TaNbSi2 (Fm-3m)

This crystal was derived from TaNbMo2 (Fm-3m; itself made from TiRu2Al by substitution) by replacing Mo by Si.

How was it computed?
The geometry is from PBEsol (our DFT code, 420 eV cutoff) under symmetry constraints. Values from the machine-learned potential PET-OMat-S follow a separate relaxation.

Computing times, on virtual CPUs of a shared Intel Xeon (Granite Rapids) server
Method | k-points | One run
PBEsol (our DFT code) | 10×10×10 | 12 s on 1 CPU
r2SCAN (VASP) | 10×10×10 | not given
PET-OMat-S | n/a | under 1 s on 1 CPU
One run is the wall time to compute the 4-atom cell from scratch, at fixed geometry with those k-points, plus any analysis of its bands, orbitals and charges, which differs between methods.

A machine-learned potential finds that this structure, once disturbed, distorts and gains at least 340 meV per atom. PBEsol: This metal's shear constants change too much with the k-mesh or smearing to give. The plasma energy is the unscreened one, from the bands' slopes on the Fermi surface, which was sampled on a fine grid of its own, and not on the k-mesh. It is not the plasmon's energy, which is shifted by transitions between bands. Among metals that have been measured, Drude fits to optical data mostly come within 10% of such values for simple and noble metals. They are up to about 40% lower for transition metals and their compounds, and lower still for strongly correlated ones. Spin-orbit coupling can matter with Ta: in tests on metals with 5d elements, it lowered the plasma energy by 5% typically and 17% at most. The product ρλ of resistivity and mean free path follows from the Fermi surface alone, which was sampled on a fine grid of its own, and not on the k-mesh. It assumes one mean free path λ for all electrons, and gives neither ρ nor λ by itself. The smaller it is, the less resistivity a thin film's or wire's surfaces add. As a guide to real films it is rough: among metals that have been measured, fits to resistivity against thickness match it for some, and are larger for most, at times tenfold. Spin-orbit coupling can matter with Ta: in tests on W and Pt, it raised ρλ by 10 to 25%.

Where are the atoms?
{"space_group": "Fm-3m (No. 225)", "abc_angstrom": [6.251, 6.251, 6.251], "angles": [90, 90, 90], "sites": [["Nb", "4a", 0, 0, 0], ["Si", "8c", 0.25, 0.25, 0.25], ["Ta", "4b", 0, 0, 0.5]]}

What does the calculation predict?
Formation energy (eV/atom): PBEsol gives −0.210, PET-OMat-S gives −0.133
Volume per atom (Å³): PBEsol gives 15.27, PET-OMat-S gives 15.75
Drude plasma energy (mean over directions), in eV: PBEsol gives 6.07
Resistivity times mean free path, ρλ (mean over directions), in 10⁻¹⁶ Ω m²: PBEsol gives 7.65

It has no band gap in PBEsol, and the states at the Fermi level are mainly Nb d and Ta d.

What is known of its stability?
At 0 K, PBEsol finds it unstable against strain, though PBEsol in the program VASP finds no imaginary vibration at the zone centre.